GaAlTe2 (P3m1)

The starting structure is that of GaSe (P6_3mc), with Se replaced by Te and half of the Ga replaced by Al in one ordered arrangement.

How was it computed?
PBE+D3(BJ): plane-wave DFT (GPAW), gave the structure
HSE06@PBE: hybrid DFT (GPAW), at the PBE+D3(BJ) geometry
PET-MAD-S 1.6+D3(BJ): machine-learned potential, relaxed for itself

Computing times, on virtual CPUs of a shared server
Method | k-points | One run
PBE+D3(BJ) (GPAW) | 8×8×1 | 2 min on 2 CPUs
HSE06@PBE (GPAW) | 4×4×1 | 1.8 min on 4 CPUs
PET-MAD-S 1.6+D3(BJ) | n/a | under 1 s on 1 CPU
One run is the wall time to compute the 16-atom cell from scratch, at fixed geometry with those k-points, plus any analysis of its bands, orbitals and charges, which differs between methods.

Spin-orbit coupling is left out of the properties listed below, though the crystal holds Te.

Where are the atoms?
The crystal is trigonal (P3m1). Its primitive cell in POSCAR format:
GaAlTe2
1.0
4.0646 0 0
-2.0323 3.5201 0
0 0 33.596
Al Ga Te
4 4 8
Direct
0.6667 0.3333 0.7137
0.3333 0.6667 0.2868
0 0 0.9645
0 0 0.4644
0.3333 0.6667 0.2128
0 0 0.5384
0 0 0.0385
0.6667 0.3333 0.7877
0 0 0.6757
0.6667 0.3333 0.9264
0.6667 0.3333 0.0771
0 0 0.325
0 0 0.1744
0.3333 0.6667 0.577
0 0 0.8263
0.3333 0.6667 0.4263

What does the calculation predict?
Method | Band gap (eV) | Formation energy (eV/atom) | Volume per atom (Å³) | Bulk modulus (GPa)
PBE+D3(BJ) | 0.44 | −0.303 | 30.04 | n/a
HSE06@PBE | 0.92 | n/a | n/a | n/a
PET-MAD-S 1.6+D3(BJ) | n/a | −0.446 | 30.59 | 25

In PBE+D3(BJ) the gap is indirect; the valence edge is mainly Te p.

What is known of its stability?
At 0 K, PET-MAD-S 1.6+D3(BJ) finds no imaginary vibration in a supercell of 64 atoms.